Relaxed structures: LiPtIn2

In LiPtIn2, every Pt atom was replaced by Ru, Rh or Ag. Each began in the structure of LiPtIn2, and the atoms and the lattice relaxed within its symmetry.

LiPtIn2 (Fm-3m), relaxed in GAM (VASP):
{"group": "Fm-3m", "cell": {"a": 6.671}, "sites": [["In", "8c", 0.25, 0.25, 0.25], ["Li", "4a", 0, 0, 0], ["Pt", "4b", 0, 0, 0.5]]}

LiPtIn2 (Fm-3m), relaxed in WC (GPAW):
{"group": "Fm-3m", "cell": {"a": 6.527}, "sites": [["In", "8c", 0.25, 0.25, 0.25], ["Li", "4a", 0, 0, 0], ["Pt", "4b", 0, 0, 0.5]]}

LiPtIn2 (Fm-3m), relaxed in r2SCAN+SOC (our DFT code):
{"group": "Fm-3m", "cell": {"a": 6.535}, "sites": [["In", "8c", 0.25, 0.25, 0.25], ["Li", "4a", 0, 0, 0], ["Pt", "4b", 0, 0, 0.5]]}

LiPtIn2 (Fm-3m), relaxed in HSE06 (our DFT code):
{"group": "Fm-3m", "cell": {"a": 6.53}, "sites": [["In", "8c", 0.25, 0.25, 0.25], ["Li", "4a", 0, 0, 0], ["Pt", "4b", 0, 0, 0.5]]}

LiPtIn2 (Fm-3m), relaxed in vdW-DF (SIESTA):
{"group": "Fm-3m", "cell": {"a": 6.755}, "sites": [["In", "8c", 0.25, 0.25, 0.25], ["Li", "4a", 0, 0, 0], ["Pt", "4b", 0, 0, 0.5]]}

LiRuIn2 (Fm-3m), relaxed in r2SCAN (our DFT code):
{"group": "Fm-3m", "cell": {"a": 6.464}, "sites": [["In", "8c", 0.25, 0.25, 0.25], ["Li", "4a", 0, 0, 0], ["Ru", "4b", 0, 0, 0.5]]}

LiRuIn2 (Fm-3m), relaxed in GAM (VASP):
{"group": "Fm-3m", "cell": {"a": 6.569}, "sites": [["In", "8c", 0.25, 0.25, 0.25], ["Li", "4a", 0, 0, 0], ["Ru", "4b", 0, 0, 0.5]]}

LiRuIn2 (Fm-3m), relaxed in WC (GPAW):
{"group": "Fm-3m", "cell": {"a": 6.438}, "sites": [["In", "8c", 0.25, 0.25, 0.25], ["Li", "4a", 0, 0, 0], ["Ru", "4b", 0, 0, 0.5]]}

LiRuIn2 (Fm-3m), relaxed in r2SCAN+SOC (our DFT code):
{"group": "Fm-3m", "cell": {"a": 6.463}, "sites": [["In", "8c", 0.25, 0.25, 0.25], ["Li", "4a", 0, 0, 0], ["Ru", "4b", 0, 0, 0.5]]}

LiRuIn2 (Fm-3m), relaxed in HSE06 (our DFT code):
{"group": "Fm-3m", "cell": {"a": 6.448}, "sites": [["In", "8c", 0.25, 0.25, 0.25], ["Li", "4a", 0, 0, 0], ["Ru", "4b", 0, 0, 0.5]]}

LiRuIn2 (Fm-3m), relaxed in vdW-DF (SIESTA):
{"group": "Fm-3m", "cell": {"a": 6.648}, "sites": [["In", "8c", 0.25, 0.25, 0.25], ["Li", "4a", 0, 0, 0], ["Ru", "4b", 0, 0, 0.5]]}

LiRhIn2 (Fm-3m), relaxed in GAM (VASP):
{"group": "Fm-3m", "cell": {"a": 6.583}, "sites": [["In", "8c", 0.25, 0.25, 0.25], ["Li", "4a", 0, 0, 0], ["Rh", "4b", 0, 0, 0.5]]}

LiRhIn2 (Fm-3m), relaxed in r2SCAN+SOC (our DFT code):
{"group": "Fm-3m", "cell": {"a": 6.462}, "sites": [["In", "8c", 0.25, 0.25, 0.25], ["Li", "4a", 0, 0, 0], ["Rh", "4b", 0, 0, 0.5]]}

LiRhIn2 (Fm-3m), relaxed in HSE06 (our DFT code):
{"group": "Fm-3m", "cell": {"a": 6.451}, "sites": [["In", "8c", 0.25, 0.25, 0.25], ["Li", "4a", 0, 0, 0], ["Rh", "4b", 0, 0, 0.5]]}

LiRhIn2 (Fm-3m), relaxed in vdW-DF (SIESTA):
{"group": "Fm-3m", "cell": {"a": 6.654}, "sites": [["In", "8c", 0.25, 0.25, 0.25], ["Li", "4a", 0, 0, 0], ["Rh", "4b", 0, 0, 0.5]]}

LiAgIn2 (Fm-3m), unstable to distortion according to a learned potential, relaxed in r2SCAN (our DFT code):
{"group": "Fm-3m", "cell": {"a": 6.812}, "sites": [["Ag", "4b", 0, 0, 0.5], ["In", "8c", 0.25, 0.25, 0.25], ["Li", "4a", 0, 0, 0]]}

LiAgIn2 (Fm-3m), unstable to distortion according to a learned potential, relaxed in PBEsol (our DFT code):
{"group": "Fm-3m", "cell": {"a": 6.752}, "sites": [["Ag", "4b", 0, 0, 0.5], ["In", "8c", 0.25, 0.25, 0.25], ["Li", "4a", 0, 0, 0]]}

LiAgIn2 (Fm-3m), unstable to distortion according to a learned potential, relaxed in GAM (VASP):
{"group": "Fm-3m", "cell": {"a": 7.018}, "sites": [["Ag", "4b", 0, 0, 0.5], ["In", "8c", 0.25, 0.25, 0.25], ["Li", "4a", 0, 0, 0]]}

LiAgIn2 (Fm-3m), unstable to distortion according to a learned potential, relaxed in WC (GPAW):
{"group": "Fm-3m", "cell": {"a": 6.761}, "sites": [["Ag", "4b", 0, 0, 0.5], ["In", "8c", 0.25, 0.25, 0.25], ["Li", "4a", 0, 0, 0]]}

LiAgIn2 (Fm-3m), unstable to distortion according to a learned potential, relaxed in r2SCAN+SOC (our DFT code):
{"group": "Fm-3m", "cell": {"a": 6.806}, "sites": [["Ag", "4b", 0, 0, 0.5], ["In", "8c", 0.25, 0.25, 0.25], ["Li", "4a", 0, 0, 0]]}

LiAgIn2 (Fm-3m), unstable to distortion according to a learned potential, relaxed in HSE06 (our DFT code):
{"group": "Fm-3m", "cell": {"a": 6.855}, "sites": [["Ag", "4b", 0, 0, 0.5], ["In", "8c", 0.25, 0.25, 0.25], ["Li", "4a", 0, 0, 0]]}

LiAgIn2 (Fm-3m), unstable to distortion according to a learned potential, relaxed in vdW-DF (SIESTA):
{"group": "Fm-3m", "cell": {"a": 7.08}, "sites": [["Ag", "4b", 0, 0, 0.5], ["In", "8c", 0.25, 0.25, 0.25], ["Li", "4a", 0, 0, 0]]}
